Relaxed structures: Hf4N3

In Hf4N3, a fraction x of the N atoms was replaced by C. Every composition used one cell of 14 atoms with 6 of these sites, and the atoms and the lattice relaxed.

Hf4N3 (Fmmm), relaxed in PBE (VASP):
{"group": "Fmmm", "cell": {"a": 6.398, "b": 6.402, "c": 9.11}, "sites": [["Hf", "8e", 0.25, 0.25, 0], ["Hf", "8i", 0, 0, 0.2607], ["N", "4b", 0, 0, 0.5], ["N", "8f", 0.25, 0.25, 0.25]]}

Hf4C2N (F222), relaxed in PBE (VASP):
{"group": "F222", "cell": {"a": 6.48, "b": 6.483, "c": 9.298}, "sites": [["C", "4b", 0, 0, 0.5], ["C", "4d", 0.25, 0.25, 0.75], ["Hf", "8g", 0, 0, 0.2615], ["Hf", "8h", 0.25, 0.25, 0.0002], ["N", "4c", 0.25, 0.25, 0.25]]}

Hf4C3 (Fmmm), relaxed in PBE (VASP):
{"group": "Fmmm", "cell": {"a": 6.543, "b": 6.545, "c": 9.316}, "sites": [["C", "4b", 0, 0, 0.5], ["C", "8f", 0.25, 0.25, 0.25], ["Hf", "8e", 0.25, 0.25, 0], ["Hf", "8i", 0, 0, 0.2612]]}
